Crystal record: V2Co3 (I4/mmm)

This crystal was modelled from V2Pd3 (I4/mmm) by replacing Pd by Co.

Method
The geometry is from r2SCAN (our DFT code, 500 eV cutoff) under symmetry constraints. Single-point runs followed with PBEsol+SOC (VASP). Values from PBEsol (our DFT code) follow a separate relaxation.

Computing times, on virtual CPUs of a shared AMD EPYC server
Method | k-points | One run
r2SCAN (our DFT code) | 14×14×14 | 96 s on 2 CPUs
PBEsol (our DFT code) | 14×14×14 | 81 s on 1 CPU
PBEsol+SOC (VASP) | 14×14×14 | not given
r2SCAN+rVV10 (VASP) | 14×14×14 | not given
One run is the wall time to compute the 5-atom cell from scratch, at fixed geometry with those k-points, plus any analysis of its bands, orbitals and charges, which differs between methods.

r2SCAN tends to overstate a metal's moments. Bulk V2Co3 was computed with parallel spins. At its relaxed geometry under PBEsol, one antiparallel start ends within 15 meV per magnetic atom, so the true order is left open. That test may not hold for r2SCAN, which finds much larger moments.

Structure
{"space_group": "I4/mmm (No. 139)", "abc_angstrom": [2.535, 2.535, 17.788], "angles": [90, 90, 90], "sites": [["V", "4e", 0, 0, 0.4021], ["Co", "2a", 0, 0, 0], ["Co", "4e", 0, 0, 0.2047]]}

Properties
Property | Method and value
Formation energy (eV/atom) | r2SCAN gives −0.034, PBEsol gives −0.115
Spin moment per atom (μB) | r2SCAN gives 0.40, PBEsol gives 0.36, PBEsol+SOC gives 0.38
Volume per atom (Å³) | r2SCAN gives 11.43, PBEsol gives 11.09
Bulk modulus (GPa) | PBEsol gives 239

It has no band gap in r2SCAN, and the states at the Fermi level are mainly V d and Co d. With 19×19×19 k-points in place of 14×14×14, r2SCAN gives a spin moment per atom of 0.44 μB. The hybrid HSE06 in our DFT code has no result, as its electronic state failed the program's own checks.

Stability
At 0 K, r2SCAN finds no imaginary vibration at the zone centre.